Relaxed structures: Hf5Ge3

In Hf5Ge3, one Hf atom in 20 (8-fold site) was replaced by Ag or Pb. All runs used one cell of 32 atoms, in which the atoms and the lattice relaxed.

Ag substituting for Hf (8-fold site) in Hf5Ge3 (P63/mcm), 1 in 20, relaxed in r2SCAN (VASP):
{"group": "P312", "cell": {"a": 7.934, "c": 11.056}, "sites": [["Ag", "1c", "1/3", "2/3", 0], ["Ge", "6l", 0.0016, 0.3903, 0.3755], ["Ge", "6l", 0.3901, 0.004, 0.8733], ["Hf", "1d", "1/3", "2/3", 0.5], ["Hf", "1e", "2/3", "1/3", 0], ["Hf", "1f", "2/3", "1/3", 0.5], ["Hf", "2h", "1/3", "2/3", 0.2483], ["Hf", "2i", "2/3", "1/3", 0.2514], ["Hf", "6l", 0.0011, 0.2537, 0.1238], ["Hf", "6l", 0.251, 0.0005, 0.6254]]}

Ag substituting for Hf (8-fold site) in Hf5Ge3 (P63/mcm), 1 in 20, relaxed in PBEsol (VASP):
{"group": "P312", "cell": {"a": 7.891, "c": 10.973}, "sites": [["Ag", "1c", "1/3", "2/3", 0], ["Ge", "6l", 0.0015, 0.3912, 0.3754], ["Ge", "6l", 0.3911, 0.0038, 0.8736], ["Hf", "1d", "1/3", "2/3", 0.5], ["Hf", "1e", "2/3", "1/3", 0], ["Hf", "1f", "2/3", "1/3", 0.5], ["Hf", "2h", "1/3", "2/3", 0.2483], ["Hf", "2i", "2/3", "1/3", 0.2513], ["Hf", "6l", 0.0011, 0.2528, 0.1237], ["Hf", "6l", 0.2501, 0.0003, 0.6257]]}

Pb substituting for Hf (8-fold site) in Hf5Ge3 (P63/mcm), 1 in 20, relaxed in r2SCAN (VASP):
{"group": "P312", "cell": {"a": 7.983, "c": 11.1}, "sites": [["Ge", "6l", 0.002, 0.3897, 0.3771], ["Ge", "6l", 0.3924, 0.0135, 0.8677], ["Hf", "1d", "1/3", "2/3", 0.5], ["Hf", "1e", "2/3", "1/3", 0], ["Hf", "1f", "2/3", "1/3", 0.5], ["Hf", "2h", "1/3", "2/3", 0.2461], ["Hf", "2i", "2/3", "1/3", 0.2536], ["Hf", "6l", 0.0019, 0.2513, 0.1272], ["Hf", "6l", 0.253, 0.0006, 0.6249], ["Pb", "1c", "1/3", "2/3", 0]]}

Pb substituting for Hf (8-fold site) in Hf5Ge3 (P63/mcm), 1 in 20, relaxed in PBEsol (VASP):
{"group": "P312", "cell": {"a": 7.938, "c": 11.023}, "sites": [["Ge", "6l", 0.002, 0.3906, 0.3771], ["Ge", "6l", 0.3935, 0.0132, 0.8678], ["Hf", "1d", "1/3", "2/3", 0.5], ["Hf", "1e", "2/3", "1/3", 0], ["Hf", "1f", "2/3", "1/3", 0.5], ["Hf", "2h", "1/3", "2/3", 0.2467], ["Hf", "2i", "2/3", "1/3", 0.2536], ["Hf", "6l", 0.0019, 0.2503, 0.1269], ["Hf", "6l", 0.2522, 0.0005, 0.625], ["Pb", "1c", "1/3", "2/3", 0]]}
